Monoclinic Rb2K2AgAuSb2 from first principles

Rb2K2AgAuSb2 was built from RbKAgP (Ama2) by making a 2 + 2 superlattice of Ag and Au (100) planes (on the ordered crystal's own axes), then replacing P by Sb.

We optimised the atoms and lattice with plane-wave HSE06 in VASP, keeping the symmetry. For comparison we relaxed it with r2SCAN (VASP).

Computing times, on virtual CPUs of a shared Intel Xeon server
Method | k-points | One run
HSE06 (VASP) | 2×2×1 | 6 min on 6 CPUs
r2SCAN (VASP) | 4×4×2 | 3.7 min on 8 CPUs
TASK (VASP) | 4×4×2 | 25 min on 4 CPUs
revM11 (VASP) | 2×2×1 | 5.3 min on 8 CPUs
One run is the wall time to compute the 16-atom cell from scratch, at fixed geometry with those k-points, plus any analysis of its bands, orbitals and charges, which differs between methods. Semilocal runs correct the energies, forces and stresses of HSE06 (VASP) for a coarse k-mesh, and a single run's time leaves them out.

Spin-orbit coupling is left out of the properties listed below, though the crystal holds Sb. The HSE06 k-mesh is coarse, which can put its gap about 0.1 eV off.

The crystal is monoclinic (Pm). Its primitive cell in extended XYZ format, in Å:
16
Lattice="6.8003 -0.002 0 -1.8134 6.5521 0 0 0 13.1531" pbc="T T T"
Sb 2.283 6.003 1.644
Sb 2.347 6.105 8.221
Sb -0.255 2.689 4.95
Sb -0.255 2.689 11.492
K 4.715 3.271 1.644
K 4.597 3.219 8.221
K 3.093 1.213 4.905
K 3.093 1.213 11.536
Rb 0.79 1.066 1.644
Rb 0.766 0.989 8.221
Rb 4.208 5.529 4.905
Rb 4.208 5.529 11.537
Au 0.994 4.44 13.063
Au 0.994 4.44 3.379
Ag 0.988 4.415 6.619
Ag 0.988 4.415 9.822

At 0 K, the machine-learned potential PET-MAD-S 1.6 finds no imaginary vibration in a supercell of 64 atoms.

Property | Method and value
Band gap (eV) | HSE06 gives 1.65, r2SCAN gives 1.37
Formation energy (eV/atom) | HSE06 gives −0.501, r2SCAN gives −0.553
Volume per atom (Å³) | HSE06 gives 36.63, r2SCAN gives 36.07

In HSE06 the gap is indirect; the valence edge is mainly Sb p. revM11 typically makes a semiconductor's gap 4.3 eV too wide. The hybrid revM11 in the program VASP disagrees on the band gap, giving 5.34 eV. TASK in the program VASP disagrees on the band gap, giving 2.09 eV.